Relaxed structures: MgTiGeO5

Biaxial strain was applied to MgTiGeO5 in the (010) plane. Positive strain is tensile. Indices refer to the conventional cell of the ordered crystal (Amm2). The atoms and the rest of the lattice relaxed, so that the only stress is the imposed one.

MgTiGeO5 (Amm2), -1.2% biaxial strain in the (010) plane, relaxed in PBEsol:
{"group": "Amm2", "cell": {"a": 9.763, "b": 3.719, "c": 9.614}, "sites": [["Ge", "4c", 0.3182, 0, 0.8657], ["Mg", "2a", 0, 0, 0.8043], ["Mg", "2b", 0.5, 0, 0.1939], ["O", "2a", 0, 0, 0.2107], ["O", "2b", 0.5, 0, 0.7818], ["O", "4c", 0.1405, 0, 0.9508], ["O", "4c", 0.201, 0, 0.6927], ["O", "4c", 0.3132, 0, 0.3155], ["O", "4c", 0.3653, 0, 0.0454], ["Ti", "4c", 0.1888, 0, 0.1345]]}

MgTiGeO5 (Amm2), +1.2% biaxial strain in the (010) plane, relaxed in PBEsol:
{"group": "Amm2", "cell": {"a": 10.0, "b": 3.637, "c": 9.848}, "sites": [["Ge", "4c", 0.3188, 0, 0.869], ["Mg", "2a", 0, 0, 0.8079], ["Mg", "2b", 0.5, 0, 0.1901], ["O", "2a", 0, 0, 0.2061], ["O", "2b", 0.5, 0, 0.7874], ["O", "4c", 0.1427, 0, 0.9504], ["O", "4c", 0.1991, 0, 0.6942], ["O", "4c", 0.3122, 0, 0.3127], ["O", "4c", 0.3632, 0, 0.0459], ["Ti", "4c", 0.1876, 0, 0.132]]}

MgTiGeO5 (Amm2), +2.4% biaxial strain in the (010) plane, relaxed in PBEsol:
{"group": "Amm2", "cell": {"a": 10.119, "b": 3.595, "c": 9.964}, "sites": [["Ge", "4c", 0.3193, 0, 0.8712], ["Mg", "2a", 0, 0, 0.809], ["Mg", "2b", 0.5, 0, 0.1888], ["O", "2a", 0, 0, 0.2042], ["O", "2b", 0.5, 0, 0.7902], ["O", "4c", 0.1439, 0, 0.95], ["O", "4c", 0.1973, 0, 0.6939], ["O", "4c", 0.3118, 0, 0.3116], ["O", "4c", 0.3624, 0, 0.0465], ["Ti", "4c", 0.1866, 0, 0.1306]]}

MgTiGeO5 (Amm2), +2.4% biaxial strain in the (010) plane, other dimensions held, relaxed in PBEsol:
{"group": "Amm2", "cell": {"a": 10.119, "b": 3.678, "c": 9.964}, "sites": [["Ge", "4c", 0.3183, 0, 0.8693], ["Mg", "2a", 0, 0, 0.8087], ["Mg", "2b", 0.5, 0, 0.1895], ["O", "2a", 0, 0, 0.205], ["O", "2b", 0.5, 0, 0.7883], ["O", "4c", 0.144, 0, 0.9511], ["O", "4c", 0.1988, 0, 0.6944], ["O", "4c", 0.312, 0, 0.3116], ["O", "4c", 0.362, 0, 0.0457], ["Ti", "4c", 0.1879, 0, 0.1323]]}
